Relaxed structures: LiZrRuSb

In LiZrRuSb, every Sb atom was replaced by P, As or Bi. Each began in the structure of LiZrRuSb, and the atoms and the lattice relaxed within its symmetry.

LiZrRuSb (F-43m), relaxed in PBEsol (VASP):
{"group": "F-43m", "cell": {"a": 6.378}, "sites": [["Li", "4a", 0, 0, 0], ["Ru", "4b", 0, 0, 0.5], ["Sb", "4d", 0.25, 0.25, 0.75], ["Zr", "4c", 0.25, 0.25, 0.25]]}

LiZrRuSb (F-43m), relaxed in LDA (Quantum ESPRESSO):
{"group": "F-43m", "cell": {"a": 6.33}, "sites": [["Li", "4a", 0, 0, 0], ["Ru", "4b", 0, 0, 0.5], ["Sb", "4d", 0.25, 0.25, 0.75], ["Zr", "4c", 0.25, 0.25, 0.25]]}

LiZrRuSb (F-43m), relaxed in SCAN+rVV10 (VASP):
{"group": "F-43m", "cell": {"a": 6.385}, "sites": [["Li", "4a", 0, 0, 0], ["Ru", "4b", 0, 0, 0.5], ["Sb", "4d", 0.25, 0.25, 0.75], ["Zr", "4c", 0.25, 0.25, 0.25]]}

LiZrRuSb (F-43m), relaxed in HSE06 (VASP):
{"group": "F-43m", "cell": {"a": 6.382}, "sites": [["Li", "4a", 0, 0, 0], ["Ru", "4b", 0, 0, 0.5], ["Sb", "4d", 0.25, 0.25, 0.75], ["Zr", "4c", 0.25, 0.25, 0.25]]}

LiZrRuP (F-43m), relaxed in PBEsol (VASP):
{"group": "F-43m", "cell": {"a": 6.047}, "sites": [["Li", "4a", 0, 0, 0], ["P", "4d", 0.25, 0.25, 0.75], ["Ru", "4b", 0, 0, 0.5], ["Zr", "4c", 0.25, 0.25, 0.25]]}

LiZrRuP (F-43m), relaxed in LDA (Quantum ESPRESSO):
{"group": "F-43m", "cell": {"a": 6.004}, "sites": [["Li", "4a", 0, 0, 0], ["P", "4d", 0.25, 0.25, 0.75], ["Ru", "4b", 0, 0, 0.5], ["Zr", "4c", 0.25, 0.25, 0.25]]}

LiZrRuP (F-43m), relaxed in SCAN+rVV10 (VASP):
{"group": "F-43m", "cell": {"a": 6.067}, "sites": [["Li", "4a", 0, 0, 0], ["P", "4d", 0.25, 0.25, 0.75], ["Ru", "4b", 0, 0, 0.5], ["Zr", "4c", 0.25, 0.25, 0.25]]}

LiZrRuP (F-43m), relaxed in HSE06 (VASP):
{"group": "F-43m", "cell": {"a": 6.051}, "sites": [["Li", "4a", 0, 0, 0], ["P", "4d", 0.25, 0.25, 0.75], ["Ru", "4b", 0, 0, 0.5], ["Zr", "4c", 0.25, 0.25, 0.25]]}

LiZrRuAs (F-43m), relaxed in PBEsol (VASP):
{"group": "F-43m", "cell": {"a": 6.165}, "sites": [["As", "4d", 0.25, 0.25, 0.75], ["Li", "4a", 0, 0, 0], ["Ru", "4b", 0, 0, 0.5], ["Zr", "4c", 0.25, 0.25, 0.25]]}

LiZrRuAs (F-43m), relaxed in LDA (Quantum ESPRESSO):
{"group": "F-43m", "cell": {"a": 6.116}, "sites": [["As", "4d", 0.25, 0.25, 0.75], ["Li", "4a", 0, 0, 0], ["Ru", "4b", 0, 0, 0.5], ["Zr", "4c", 0.25, 0.25, 0.25]]}

LiZrRuAs (F-43m), relaxed in SCAN+rVV10 (VASP):
{"group": "F-43m", "cell": {"a": 6.171}, "sites": [["As", "4d", 0.25, 0.25, 0.75], ["Li", "4a", 0, 0, 0], ["Ru", "4b", 0, 0, 0.5], ["Zr", "4c", 0.25, 0.25, 0.25]]}

LiZrRuAs (F-43m), relaxed in HSE06 (VASP):
{"group": "F-43m", "cell": {"a": 6.166}, "sites": [["As", "4d", 0.25, 0.25, 0.75], ["Li", "4a", 0, 0, 0], ["Ru", "4b", 0, 0, 0.5], ["Zr", "4c", 0.25, 0.25, 0.25]]}

LiZrRuBi (F-43m), relaxed in PBEsol (VASP):
{"group": "F-43m", "cell": {"a": 6.492}, "sites": [["Bi", "4d", 0.25, 0.25, 0.75], ["Li", "4a", 0, 0, 0], ["Ru", "4b", 0, 0, 0.5], ["Zr", "4c", 0.25, 0.25, 0.25]]}

LiZrRuBi (F-43m), relaxed in LDA (Quantum ESPRESSO):
{"group": "F-43m", "cell": {"a": 6.444}, "sites": [["Bi", "4d", 0.25, 0.25, 0.75], ["Li", "4a", 0, 0, 0], ["Ru", "4b", 0, 0, 0.5], ["Zr", "4c", 0.25, 0.25, 0.25]]}

LiZrRuBi (F-43m), relaxed in SCAN+rVV10 (VASP):
{"group": "F-43m", "cell": {"a": 6.49}, "sites": [["Bi", "4d", 0.25, 0.25, 0.75], ["Li", "4a", 0, 0, 0], ["Ru", "4b", 0, 0, 0.5], ["Zr", "4c", 0.25, 0.25, 0.25]]}

LiZrRuBi (F-43m), relaxed in HSE06 (VASP):
{"group": "F-43m", "cell": {"a": 6.494}, "sites": [["Bi", "4d", 0.25, 0.25, 0.75], ["Li", "4a", 0, 0, 0], ["Ru", "4b", 0, 0, 0.5], ["Zr", "4c", 0.25, 0.25, 0.25]]}

LiZrRuAs (F-43m), held on the lattice of LiZrRuSb, relaxed in r2SCAN (VASP):
{"group": "F-43m", "cell": {"a": 6.421}, "sites": [["As", "4d", 0.25, 0.25, 0.75], ["Li", "4a", 0, 0, 0], ["Ru", "4b", 0, 0, 0.5], ["Zr", "4c", 0.25, 0.25, 0.25]]}

LiZrRuAs (F-43m), held on the lattice of LiZrRuSb, relaxed in PBEsol (VASP):
{"group": "F-43m", "cell": {"a": 6.378}, "sites": [["As", "4d", 0.25, 0.25, 0.75], ["Li", "4a", 0, 0, 0], ["Ru", "4b", 0, 0, 0.5], ["Zr", "4c", 0.25, 0.25, 0.25]]}

LiZrRuAs (F-43m), held on the lattice of LiZrRuSb, relaxed in LDA (Quantum ESPRESSO):
{"group": "F-43m", "cell": {"a": 6.33}, "sites": [["As", "4d", 0.25, 0.25, 0.75], ["Li", "4a", 0, 0, 0], ["Ru", "4b", 0, 0, 0.5], ["Zr", "4c", 0.25, 0.25, 0.25]]}

LiZrRuAs (F-43m), held on the lattice of LiZrRuSb, relaxed in SCAN+rVV10 (VASP):
{"group": "F-43m", "cell": {"a": 6.385}, "sites": [["As", "4d", 0.25, 0.25, 0.75], ["Li", "4a", 0, 0, 0], ["Ru", "4b", 0, 0, 0.5], ["Zr", "4c", 0.25, 0.25, 0.25]]}

LiZrRuAs (F-43m), held on the lattice of LiZrRuSb, relaxed in HSE06 (VASP):
{"group": "F-43m", "cell": {"a": 6.382}, "sites": [["As", "4d", 0.25, 0.25, 0.75], ["Li", "4a", 0, 0, 0], ["Ru", "4b", 0, 0, 0.5], ["Zr", "4c", 0.25, 0.25, 0.25]]}
